Relaxed structures: HgCd3Te4

In HgCd3Te4, a fraction x of the Cd atoms was replaced by Mg. Every composition used one cell of 16 atoms with 6 of these sites, and the atoms and the lattice relaxed.

HgCd3Te4 (Cm), relaxed in PBEsol (VASP):
{"group": "Cm", "cell": {"a": 7.955, "b": 4.603, "c": 15.23, "beta": 100.13}, "sites": [["Cd", "2a", 0.2498, 0, 0.7496], ["Cd", "2a", 0.2498, 0.5, 0.25], ["Cd", "2a", 0.4999, 0, 0.5], ["Hg", "2a", 0.0003, 0, 0.0001], ["Te", "2a", 0.0625, 0.5, 0.6876], ["Te", "2a", 0.0626, 0, 0.1881], ["Te", "2a", 0.3125, 0, 0.937], ["Te", "2a", 0.3126, 0.5, 0.4377]]}

HgCd3Te4 (Cm), relaxed in r2SCAN (VASP):
{"group": "Cm", "cell": {"a": 8.035, "b": 4.648, "c": 15.379, "beta": 100.11}, "sites": [["Cd", "2a", 0.2497, 0.5, 0.2498], ["Cd", "2a", 0.2498, 0, 0.7496], ["Cd", "2a", 0.4999, 0, 0.4999], ["Hg", "2a", 0.0004, 0, 0.0001], ["Te", "2a", 0.0625, 0.5, 0.6876], ["Te", "2a", 0.0626, 0, 0.1881], ["Te", "2a", 0.3125, 0, 0.9371], ["Te", "2a", 0.3126, 0.5, 0.4377]]}

Hg2MgCd5Te8 (Pm), relaxed in r2SCAN (VASP):
{"group": "Pm", "cell": {"a": 8.019, "b": 4.641, "c": 15.342, "beta": 100.12}, "sites": [["Cd", "1a", 0.2497, 0, 0.7497], ["Cd", "1a", 0.501, 0, 0.4994], ["Cd", "1b", 0.2503, 0.5, 0.2494], ["Cd", "1b", 0.7499, 0.5, 0.7497], ["Cd", "1b", 0.9983, 0.5, 0.4988], ["Hg", "1a", 0.0007, 0, 0.0013], ["Hg", "1b", 0.5011, 0.5, 0.0014], ["Mg", "1a", 0.748, 0, 0.2488], ["Te", "1a", 0.0592, 0, 0.1896], ["Te", "1a", 0.3128, 0, 0.9378], ["Te", "1a", 0.5626, 0, 0.6874], ["Te", "1a", 0.8115, 0, 0.4344], ["Te", "1b", 0.0622, 0.5, 0.6869], ["Te", "1b", 0.3126, 0.5, 0.4377], ["Te", "1b", 0.567, 0.5, 0.1903], ["Te", "1b", 0.8129, 0.5, 0.9374]]}

HgMg2CdTe4 (Cm), relaxed in PBEsol (VASP):
{"group": "Cm", "cell": {"a": 7.939, "b": 4.593, "c": 15.108, "beta": 100.17}, "sites": [["Cd", "2a", 0.4999, 0, 0.4997], ["Hg", "2a", 0.4996, 0.5, 0.9995], ["Mg", "2a", 0.2507, 0.5, 0.2517], ["Mg", "2a", 0.2508, 0, 0.7516], ["Te", "2a", 0.1878, 0.5, 0.0639], ["Te", "2a", 0.1878, 0, 0.5637], ["Te", "2a", 0.4366, 0.5, 0.8096], ["Te", "2a", 0.4367, 0, 0.3103]]}

HgMg2CdTe4 (Cm), relaxed in r2SCAN (VASP):
{"group": "Cm", "cell": {"a": 7.989, "b": 4.619, "c": 15.213, "beta": 100.14}, "sites": [["Cd", "2a", 0.4999, 0, 0.4994], ["Hg", "2a", 0.4994, 0.5, 0.9991], ["Mg", "2a", 0.2507, 0.5, 0.2518], ["Mg", "2a", 0.2508, 0, 0.7518], ["Te", "2a", 0.1881, 0.5, 0.0648], ["Te", "2a", 0.1883, 0, 0.5647], ["Te", "2a", 0.4364, 0.5, 0.8089], ["Te", "2a", 0.4365, 0, 0.3095]]}

Hg2Mg5CdTe8 (Pm), relaxed in r2SCAN (VASP):
{"group": "Pm", "cell": {"a": 7.969, "b": 4.611, "c": 15.197, "beta": 100.14}, "sites": [["Cd", "1a", 0.5003, 0, 0.4998], ["Hg", "1a", 0.0007, 0, 0.0012], ["Hg", "1b", 0.5008, 0.5, 0.001], ["Mg", "1a", 0.2482, 0, 0.7477], ["Mg", "1a", 0.7497, 0, 0.2498], ["Mg", "1b", 0.2497, 0.5, 0.2489], ["Mg", "1b", 0.7501, 0.5, 0.7479], ["Mg", "1b", 0.9989, 0.5, 0.5002], ["Te", "1a", 0.0637, 0, 0.1914], ["Te", "1a", 0.3117, 0, 0.9348], ["Te", "1a", 0.5634, 0, 0.6902], ["Te", "1a", 0.8167, 0, 0.4373], ["Te", "1b", 0.0626, 0.5, 0.6874], ["Te", "1b", 0.3075, 0.5, 0.4362], ["Te", "1b", 0.5641, 0.5, 0.1915], ["Te", "1b", 0.8121, 0.5, 0.9349]]}

HgMg3Te4 (Cm), relaxed in PBEsol (VASP):
{"group": "Cm", "cell": {"a": 7.922, "b": 4.583, "c": 15.091, "beta": 100.15}, "sites": [["Hg", "2a", 0.0005, 0, 0.0007], ["Mg", "2a", 0.2492, 0, 0.7479], ["Mg", "2a", 0.2497, 0.5, 0.2499], ["Mg", "2a", 0.4997, 0, 0.4994], ["Te", "2a", 0.0626, 0.5, 0.6874], ["Te", "2a", 0.0635, 0, 0.1907], ["Te", "2a", 0.3121, 0, 0.9358], ["Te", "2a", 0.3128, 0.5, 0.4382]]}

HgMg3Te4 (Cm), relaxed in r2SCAN (VASP):
{"group": "Cm", "cell": {"a": 7.958, "b": 4.601, "c": 15.17, "beta": 100.12}, "sites": [["Hg", "2a", 0.4992, 0.5, 0.9987], ["Mg", "2a", 0.0003, 0.5, 0.5007], ["Mg", "2a", 0.25, 0, 0.7495], ["Mg", "2a", 0.251, 0.5, 0.2528], ["Te", "2a", 0.1872, 0, 0.5616], ["Te", "2a", 0.1883, 0.5, 0.0655], ["Te", "2a", 0.4362, 0.5, 0.8082], ["Te", "2a", 0.4377, 0, 0.3131]]}
